Relaxed structures: GaBAs2

Biaxial strain was applied to GaBAs2 in the (0001) plane. Positive strain is tensile. The atoms and the rest of the lattice relaxed, so that the only stress is the imposed one.

GaBAs2 (P3m1), relaxed in r2SCAN (VASP):
{"group": "P3m1", "cell": {"a": 3.676, "c": 6.181}, "sites": [["As", "1b", "1/3", "2/3", 0.0324], ["As", "1c", "2/3", "1/3", 0.4765], ["B", "1b", "1/3", "2/3", 0.3701], ["Ga", "1c", "2/3", "1/3", 0.871]]}

GaBAs2 (P3m1), relaxed in SCAN (VASP):
{"group": "P3m1", "cell": {"a": 3.664, "c": 6.169}, "sites": [["As", "1b", "1/3", "2/3", 0.0331], ["As", "1c", "2/3", "1/3", 0.4761], ["B", "1b", "1/3", "2/3", 0.3707], ["Ga", "1c", "2/3", "1/3", 0.8701]]}

GaBAs2 (P3m1), relaxed in TM (VASP):
{"group": "P3m1", "cell": {"a": 3.641, "c": 6.172}, "sites": [["As", "1b", "1/3", "2/3", 0.0349], ["As", "1c", "2/3", "1/3", 0.4753], ["B", "1b", "1/3", "2/3", 0.3717], ["Ga", "1c", "2/3", "1/3", 0.8681]]}

GaBAs2 (P3m1), -1.2% biaxial strain in the (0001) plane, relaxed in r2SCAN (VASP):
{"group": "P3m1", "cell": {"a": 3.632, "c": 6.2}, "sites": [["As", "1b", "1/3", "2/3", 0.0339], ["As", "1c", "2/3", "1/3", 0.4766], ["B", "1b", "1/3", "2/3", 0.3702], ["Ga", "1c", "2/3", "1/3", 0.8693]]}

GaBAs2 (P3m1), -1.2% biaxial strain in the (0001) plane, relaxed in PBEsol (VASP):
{"group": "P3m1", "cell": {"a": 3.617, "c": 6.196}, "sites": [["As", "1b", "1/3", "2/3", 0.0353], ["As", "1c", "2/3", "1/3", 0.4756], ["B", "1b", "1/3", "2/3", 0.3712], ["Ga", "1c", "2/3", "1/3", 0.8679]]}

GaBAs2 (P3m1), -1.2% biaxial strain in the (0001) plane, relaxed in SCAN (VASP):
{"group": "P3m1", "cell": {"a": 3.62, "c": 6.188}, "sites": [["As", "1b", "1/3", "2/3", 0.0345], ["As", "1c", "2/3", "1/3", 0.4762], ["B", "1b", "1/3", "2/3", 0.3708], ["Ga", "1c", "2/3", "1/3", 0.8685]]}

GaBAs2 (P3m1), -1.2% biaxial strain in the (0001) plane, relaxed in TM (VASP):
{"group": "P3m1", "cell": {"a": 3.598, "c": 6.196}, "sites": [["As", "1b", "1/3", "2/3", 0.0365], ["As", "1c", "2/3", "1/3", 0.4754], ["B", "1b", "1/3", "2/3", 0.3715], ["Ga", "1c", "2/3", "1/3", 0.8667]]}

GaBAs2 (P3m1), +1.2% biaxial strain in the (0001) plane, relaxed in r2SCAN (VASP):
{"group": "P3m1", "cell": {"a": 3.72, "c": 6.163}, "sites": [["As", "1b", "1/3", "2/3", 0.0309], ["As", "1c", "2/3", "1/3", 0.4766], ["B", "1b", "1/3", "2/3", 0.3699], ["Ga", "1c", "2/3", "1/3", 0.8726]]}

GaBAs2 (P3m1), +1.2% biaxial strain in the (0001) plane, relaxed in PBEsol (VASP):
{"group": "P3m1", "cell": {"a": 3.705, "c": 6.154}, "sites": [["As", "1b", "1/3", "2/3", 0.0321], ["As", "1c", "2/3", "1/3", 0.4754], ["B", "1b", "1/3", "2/3", 0.371], ["Ga", "1c", "2/3", "1/3", 0.8715]]}

GaBAs2 (P3m1), +1.2% biaxial strain in the (0001) plane, relaxed in SCAN (VASP):
{"group": "P3m1", "cell": {"a": 3.708, "c": 6.157}, "sites": [["As", "1b", "1/3", "2/3", 0.0317], ["As", "1c", "2/3", "1/3", 0.4761], ["B", "1b", "1/3", "2/3", 0.3705], ["Ga", "1c", "2/3", "1/3", 0.8717]]}

GaBAs2 (P3m1), +2.4% biaxial strain in the (0001) plane, relaxed in r2SCAN (VASP):
{"group": "P3m1", "cell": {"a": 3.765, "c": 6.146}, "sites": [["As", "1b", "1/3", "2/3", 0.0295], ["As", "1c", "2/3", "1/3", 0.4766], ["B", "1b", "1/3", "2/3", 0.3697], ["Ga", "1c", "2/3", "1/3", 0.8742]]}

GaBAs2 (P3m1), +2.4% biaxial strain in the (0001) plane, relaxed in PBEsol (VASP):
{"group": "P3m1", "cell": {"a": 3.749, "c": 6.134}, "sites": [["As", "1b", "1/3", "2/3", 0.0306], ["As", "1c", "2/3", "1/3", 0.4753], ["B", "1b", "1/3", "2/3", 0.371], ["Ga", "1c", "2/3", "1/3", 0.8731]]}

GaBAs2 (P3m1), +2.4% biaxial strain in the (0001) plane, relaxed in SCAN (VASP):
{"group": "P3m1", "cell": {"a": 3.752, "c": 6.135}, "sites": [["As", "1b", "1/3", "2/3", 0.0301], ["As", "1c", "2/3", "1/3", 0.476], ["B", "1b", "1/3", "2/3", 0.3699], ["Ga", "1c", "2/3", "1/3", 0.874]]}

GaBAs2 (P3m1), +2.4% biaxial strain in the (0001) plane, relaxed in TM (VASP):
{"group": "P3m1", "cell": {"a": 3.729, "c": 6.126}, "sites": [["As", "1b", "1/3", "2/3", 0.0316], ["As", "1c", "2/3", "1/3", 0.4751], ["B", "1b", "1/3", "2/3", 0.3714], ["Ga", "1c", "2/3", "1/3", 0.8719]]}

GaBAs2 (P3m1), +2.4% biaxial strain in the (0001) plane, other dimensions held, relaxed in r2SCAN (VASP):
{"group": "P3m1", "cell": {"a": 3.765, "c": 6.182}, "sites": [["As", "1b", "1/3", "2/3", 0.03], ["As", "1c", "2/3", "1/3", 0.4767], ["B", "1b", "1/3", "2/3", 0.3693], ["Ga", "1c", "2/3", "1/3", 0.874]]}

GaBAs2 (P3m1), +2.4% biaxial strain in the (0001) plane, other dimensions held, relaxed in PBEsol (VASP):
{"group": "P3m1", "cell": {"a": 3.749, "c": 6.174}, "sites": [["As", "1b", "1/3", "2/3", 0.0311], ["As", "1c", "2/3", "1/3", 0.4754], ["B", "1b", "1/3", "2/3", 0.3705], ["Ga", "1c", "2/3", "1/3", 0.8729]]}

GaBAs2 (P3m1), +2.4% biaxial strain in the (0001) plane, other dimensions held, relaxed in SCAN (VASP):
{"group": "P3m1", "cell": {"a": 3.752, "c": 6.169}, "sites": [["As", "1b", "1/3", "2/3", 0.0305], ["As", "1c", "2/3", "1/3", 0.4761], ["B", "1b", "1/3", "2/3", 0.3696], ["Ga", "1c", "2/3", "1/3", 0.8738]]}

GaBAs2 (P3m1), +2.4% biaxial strain in the (0001) plane, other dimensions held, relaxed in TM (VASP):
{"group": "P3m1", "cell": {"a": 3.729, "c": 6.172}, "sites": [["As", "1b", "1/3", "2/3", 0.0321], ["As", "1c", "2/3", "1/3", 0.4753], ["B", "1b", "1/3", "2/3", 0.3709], ["Ga", "1c", "2/3", "1/3", 0.8717]]}
